Relaxed structures: TiRuBi2O8

In TiRuBi2O8, every Bi atom was replaced by P, As or Sb. Each began in the structure of TiRuBi2O8, and the atoms and the lattice relaxed within its symmetry.

TiRuP2O8 (Amm2), relaxed in PBEsol (VASP):
{"group": "Amm2", "cell": {"a": 6.069, "b": 3.706, "c": 15.698}, "sites": [["O", "2a", 0, 0, 0.4277], ["O", "2b", 0.5, 0, 0.573], ["O", "4c", 0.193, 0, 0.8221], ["O", "4c", 0.2428, 0, 0.9968], ["O", "4c", 0.3023, 0, 0.1804], ["P", "2a", 0, 0, 0.7552], ["P", "2b", 0.5, 0, 0.2434], ["Ru", "2a", 0, 0, 0.9334], ["Ti", "2b", 0.5, 0, 0.0685]]}

TiRuAs2O8 (Amm2), unstable to distortion according to a learned potential, relaxed in PBEsol (VASP):
{"group": "Amm2", "cell": {"a": 5.25, "b": 3.719, "c": 15.177}, "sites": [["As", "2a", 0, 0, 0.716], ["As", "2b", 0.5, 0, 0.2875], ["O", "2a", 0, 0, 0.4034], ["O", "2b", 0.5, 0, 0.5908], ["O", "4c", 0.2436, 0, 0.8052], ["O", "4c", 0.2488, 0, 0.0042], ["O", "4c", 0.2646, 0, 0.1897], ["Ru", "2b", 0.5, 0, 0.0861], ["Ti", "2a", 0, 0, 0.918]]}

TiRuSb2O8 (Amm2), unstable to distortion according to a learned potential, relaxed in PBEsol (VASP):
{"group": "Amm2", "cell": {"a": 5.363, "b": 3.766, "c": 14.862}, "sites": [["O", "2a", 0, 0, 0.4008], ["O", "2b", 0.5, 0, 0.5917], ["O", "4c", 0.2477, 0, 0.8065], ["O", "4c", 0.251, 0, 0.0027], ["O", "4c", 0.2608, 0, 0.1883], ["Ru", "2b", 0.5, 0, 0.087], ["Sb", "2a", 0, 0, 0.6988], ["Sb", "2b", 0.5, 0, 0.3086], ["Ti", "2a", 0, 0, 0.918]]}

TiRuSb2O8 (Amm2), held on the lattice of TiRuBi2O8, relaxed in r2SCAN (VASP):
{"group": "Amm2", "cell": {"a": 5.536, "b": 3.825, "c": 14.788}, "sites": [["O", "2a", 0, 0, 0.4052], ["O", "2b", 0.5, 0, 0.5896], ["O", "4c", 0.2419, 0, 0.8068], ["O", "4c", 0.2525, 0, 0.0028], ["O", "4c", 0.2662, 0, 0.1883], ["Ru", "2b", 0.5, 0, 0.0849], ["Sb", "2a", 0, 0, 0.7008], ["Sb", "2b", 0.5, 0, 0.3049], ["Ti", "2a", 0, 0, 0.9188]]}

TiRuSb2O8 (Amm2), held on the lattice of TiRuBi2O8, relaxed in PBEsol (VASP):
{"group": "Amm2", "cell": {"a": 5.512, "b": 3.809, "c": 14.791}, "sites": [["O", "2a", 0, 0, 0.4047], ["O", "2b", 0.5, 0, 0.5897], ["O", "4c", 0.2441, 0, 0.8075], ["O", "4c", 0.2523, 0, 0.0026], ["O", "4c", 0.2649, 0, 0.1873], ["Ru", "2b", 0.5, 0, 0.0852], ["Sb", "2a", 0, 0, 0.7004], ["Sb", "2b", 0.5, 0, 0.306], ["Ti", "2a", 0, 0, 0.9191]]}
